Crystal record: RuNi4Al5 (P4/m)

The starting structure is that of NiAl (Pm-3m), with 1/5 of the Ni replaced by Ru in one ordered arrangement.

Our DFT code relaxed the cell in PBEsol, with our DFT code's soft PAW datasets, plane waves to 420 eV, Gaussian smearing of 0.1 eV. That geometry also served for the hybrid HSE06 (our DFT code). A copy was also relaxed with the machine-learned potential MACE-MPA-0.

Computing times, on virtual CPUs of a shared AMD EPYC server
Method | k-points | One run
PBEsol (our DFT code) | 5×5×12 | 23 s on 1 CPU
r2SCAN (VASP) | 5×5×12 | not given
SCAN+rVV10 (VASP) | 5×5×12 | not given
HSE06 (our DFT code) | 5×5×11 | 41 s on 6 CPUs
MACE-MPA-0 | n/a | under 1 s on 1 CPU
One run is the wall time to compute the 10-atom cell from scratch, at fixed geometry with those k-points, plus any analysis of its bands, orbitals and charges, which differs between methods.

The properties listed below are for a state with no moment on Ni. HSE06 tends to make a metal's bands too wide and its moments too large, so a GGA is often nearer to measurement. The density of states is a broadened average over interpolated bands, and can be 20% or more from the value at the Fermi level itself.

The crystal is tetragonal (P4/m). Its primitive cell in POSCAR format:
RuNi4Al5
1.0
6.415 0 0
0 6.415 0
0 0 2.9303
Al Ni Ru
5 4 1
Direct
0.695 0.9006 0.5
0.9006 0.305 0.5
0.0994 0.695 0.5
0.305 0.0994 0.5
0.5 0.5 0.5
0.7944 0.6008 0
0.2056 0.3992 0
0.3992 0.7944 0
0.6008 0.2056 0
0 0 0

At 0 K, PBEsol finds no imaginary vibration at the zone centre.

Property | Method and value
Formation energy (eV/atom) | PBEsol gives −0.676, MACE-MPA-0 gives −0.671
Volume per atom (Å³) | PBEsol gives 12.06, MACE-MPA-0 gives 12.39
Bulk modulus (GPa) | PBEsol gives 181, MACE-MPA-0 gives 173
Density of states at E_F (states/eV per atom) | PBEsol gives 0.45, HSE06 gives 0.32
Shear modulus (GPa) | PBEsol gives 86, MACE-MPA-0 gives 80
Debye temperature from elasticity (K) | PBEsol gives 527, MACE-MPA-0 gives 511
Highest phonon at Γ (cm⁻¹) | PBEsol gives 395, MACE-MPA-0 gives 371

It has no band gap in PBEsol. It has none in HSE06 either.